Computed properties of Sc3Si2N3O4 (I-4m2)

The starting structure is that of La3Ti2N3O4 (I-4m2), with Ti replaced by Si and La replaced by Sc.

How was it computed?
The geometry is from r2SCAN (VASP, 520 eV cutoff) under symmetry constraints. Single-point runs followed with the hybrid HSE06 (VASP). Values from PBEsol (VASP) follow a separate relaxation.

Computing times, on virtual CPUs of a shared Intel Xeon server
Method | k-points | One run
r2SCAN (VASP) | 7×7×7 | 6.3 min on 1 CPU
PBEsol (VASP) | 7×7×7 | 2.3 min on 1 CPU
SCAN (VASP) | 7×7×7 | 8.4 min on 1 CPU
HSE06 (VASP) | 4×4×4 | 6.6 min on 16 CPUs
One run is the wall time to compute the 12-atom cell from scratch, at fixed geometry with those k-points, plus any analysis of its bands, orbitals and charges, which differs between methods.

A machine-learned potential finds that this structure, once disturbed, distorts and gains at least 121 meV per atom.

Where are the atoms?
The crystal is tetragonal (I-4m2). Its primitive cell in POSCAR format:
Sc3Si2N3O4
1.0
0 -3.4956 0
-3.4956 0 0
1.7478 -1.7478 -9.2998
N O Si Sc
3 4 2 3
Direct
0.5 0.5 0
0.1026 0.3974 0.7949
0.3974 0.1026 0.2051
0.2929 0.7071 0.4143
0.7071 0.2929 0.5857
0.6108 0.8892 0.7784
0.8892 0.6108 0.2216
0.4043 0.5957 0.1914
0.5957 0.4043 0.8086
0 0 0
0.1831 0.8169 0.6339
0.8169 0.1831 0.3661

What is known of its stability?
At 0 K, the machine-learned potential SevenNet-0 finds it unstable, with imaginary vibration at the zone centre (down to 175i cm⁻¹).

What does the calculation predict?
Property | r2SCAN | HSE06 | PBEsol
Band gap (eV) | 1.80 | 2.67 | 1.42
Formation energy (eV/atom) | −2.355 | n/a | −2.254
Volume per atom (Å³) | 9.47 | n/a | 9.42
Harmonic-mean electron mass (m_e) | 0.719 | n/a | 0.670
Harmonic-mean hole mass (m_e) | n/a | n/a | 1.07

In r2SCAN the gap is indirect; the valence edge is mainly N p and O p; the conduction edge is mainly Sc d.